Relaxed structures: MgCdZnSe3

Hydrostatic pressure was applied to MgCdZnSe3. The atoms and the lattice relaxed at each pressure.

MgCdZnSe3 (P63mc), relaxed in PBEsol+U (VASP):
{"group": "P6_3mc", "cell": {"a": 4.148, "c": 20.455}, "sites": [["Cd", "2b", "1/3", "2/3", 0.9994], ["Mg", "2b", "1/3", "2/3", 0.6702], ["Se", "2b", "1/3", "2/3", 0.1277], ["Se", "2b", "1/3", "2/3", 0.45], ["Se", "2b", "1/3", "2/3", 0.7964], ["Zn", "2b", "1/3", "2/3", 0.3314]]}

MgCdZnSe3 (P63mc), at 1.5 GPa, relaxed in HSE06 (VASP):
{"group": "P6_3mc", "cell": {"a": 4.151, "c": 20.439}, "sites": [["Cd", "2b", "1/3", "2/3", 0], ["Mg", "2b", "1/3", "2/3", 0.6697], ["Se", "2b", "1/3", "2/3", 0.1287], ["Se", "2b", "1/3", "2/3", 0.4509], ["Se", "2b", "1/3", "2/3", 0.7949], ["Zn", "2b", "1/3", "2/3", 0.3309]]}

MgCdZnSe3 (P63mc), at 1.5 GPa, relaxed in PBEsol (GPAW):
{"group": "P6_3mc", "cell": {"a": 4.114, "c": 20.306}, "sites": [["Cd", "2b", "1/3", "2/3", 0.9997], ["Mg", "2b", "1/3", "2/3", 0.6699], ["Se", "2b", "1/3", "2/3", 0.1275], ["Se", "2b", "1/3", "2/3", 0.4507], ["Se", "2b", "1/3", "2/3", 0.7959], ["Zn", "2b", "1/3", "2/3", 0.3313]]}

MgCdZnSe3 (P63mc), at 1.5 GPa, relaxed in r2SCAN (VASP):
{"group": "P6_3mc", "cell": {"a": 4.138, "c": 20.436}, "sites": [["Cd", "2b", "1/3", "2/3", 0.0002], ["Mg", "2b", "1/3", "2/3", 0.6698], ["Se", "2b", "1/3", "2/3", 0.1286], ["Se", "2b", "1/3", "2/3", 0.4502], ["Se", "2b", "1/3", "2/3", 0.795], ["Zn", "2b", "1/3", "2/3", 0.3311]]}

MgCdZnSe3 (P63mc), at 1.5 GPa, relaxed in PBEsol+U (VASP):
{"group": "P6_3mc", "cell": {"a": 4.109, "c": 20.3}, "sites": [["Cd", "2b", "1/3", "2/3", 0.9997], ["Mg", "2b", "1/3", "2/3", 0.6704], ["Se", "2b", "1/3", "2/3", 0.1278], ["Se", "2b", "1/3", "2/3", 0.4497], ["Se", "2b", "1/3", "2/3", 0.7964], ["Zn", "2b", "1/3", "2/3", 0.331]]}

MgCdZnSe3 (P63mc), at 3 GPa, relaxed in HSE06 (VASP):
{"group": "P6_3mc", "cell": {"a": 4.116, "c": 20.293}, "sites": [["Cd", "2b", "1/3", "2/3", 0.0003], ["Mg", "2b", "1/3", "2/3", 0.6698], ["Se", "2b", "1/3", "2/3", 0.1288], ["Se", "2b", "1/3", "2/3", 0.4506], ["Se", "2b", "1/3", "2/3", 0.7948], ["Zn", "2b", "1/3", "2/3", 0.3307]]}

MgCdZnSe3 (P63mc), at 3 GPa, relaxed in PBEsol (GPAW):
{"group": "P6_3mc", "cell": {"a": 4.08, "c": 20.167}, "sites": [["Cd", "2b", "1/3", "2/3", 0], ["Mg", "2b", "1/3", "2/3", 0.6701], ["Se", "2b", "1/3", "2/3", 0.1277], ["Se", "2b", "1/3", "2/3", 0.4504], ["Se", "2b", "1/3", "2/3", 0.7958], ["Zn", "2b", "1/3", "2/3", 0.331]]}

MgCdZnSe3 (P63mc), at 3 GPa, relaxed in r2SCAN (VASP):
{"group": "P6_3mc", "cell": {"a": 4.103, "c": 20.295}, "sites": [["Cd", "2b", "1/3", "2/3", 0.0005], ["Mg", "2b", "1/3", "2/3", 0.67], ["Se", "2b", "1/3", "2/3", 0.1288], ["Se", "2b", "1/3", "2/3", 0.45], ["Se", "2b", "1/3", "2/3", 0.795], ["Zn", "2b", "1/3", "2/3", 0.3308]]}

MgCdZnSe3 (P63mc), at 3 GPa, relaxed in PBEsol+U (VASP):
{"group": "P6_3mc", "cell": {"a": 4.074, "c": 20.164}, "sites": [["Cd", "2b", "1/3", "2/3", 0], ["Mg", "2b", "1/3", "2/3", 0.6706], ["Se", "2b", "1/3", "2/3", 0.1279], ["Se", "2b", "1/3", "2/3", 0.4493], ["Se", "2b", "1/3", "2/3", 0.7963], ["Zn", "2b", "1/3", "2/3", 0.3307]]}

MgCdZnSe3 (P63mc), at 6 GPa, relaxed in HSE06 (VASP):
{"group": "P6_3mc", "cell": {"a": 4.055, "c": 20.048}, "sites": [["Cd", "2b", "1/3", "2/3", 0.0009], ["Mg", "2b", "1/3", "2/3", 0.67], ["Se", "2b", "1/3", "2/3", 0.1291], ["Se", "2b", "1/3", "2/3", 0.4501], ["Se", "2b", "1/3", "2/3", 0.7947], ["Zn", "2b", "1/3", "2/3", 0.3302]]}

MgCdZnSe3 (P63mc), at 6 GPa, relaxed in PBEsol (GPAW):
{"group": "P6_3mc", "cell": {"a": 4.019, "c": 19.94}, "sites": [["Cd", "2b", "1/3", "2/3", 0.0006], ["Mg", "2b", "1/3", "2/3", 0.6704], ["Se", "2b", "1/3", "2/3", 0.1279], ["Se", "2b", "1/3", "2/3", 0.4499], ["Se", "2b", "1/3", "2/3", 0.7957], ["Zn", "2b", "1/3", "2/3", 0.3305]]}

MgCdZnSe3 (P63mc), at 6 GPa, relaxed in r2SCAN (VASP):
{"group": "P6_3mc", "cell": {"a": 4.041, "c": 20.072}, "sites": [["Cd", "2b", "1/3", "2/3", 0.0011], ["Mg", "2b", "1/3", "2/3", 0.6703], ["Se", "2b", "1/3", "2/3", 0.129], ["Se", "2b", "1/3", "2/3", 0.4494], ["Se", "2b", "1/3", "2/3", 0.7948], ["Zn", "2b", "1/3", "2/3", 0.3304]]}

MgCdZnSe3 (P63mc), at 6 GPa, relaxed in PBEsol+U (VASP):
{"group": "P6_3mc", "cell": {"a": 4.012, "c": 19.94}, "sites": [["Cd", "2b", "1/3", "2/3", 0.0006], ["Mg", "2b", "1/3", "2/3", 0.6711], ["Se", "2b", "1/3", "2/3", 0.1282], ["Se", "2b", "1/3", "2/3", 0.4487], ["Se", "2b", "1/3", "2/3", 0.7962], ["Zn", "2b", "1/3", "2/3", 0.3302]]}
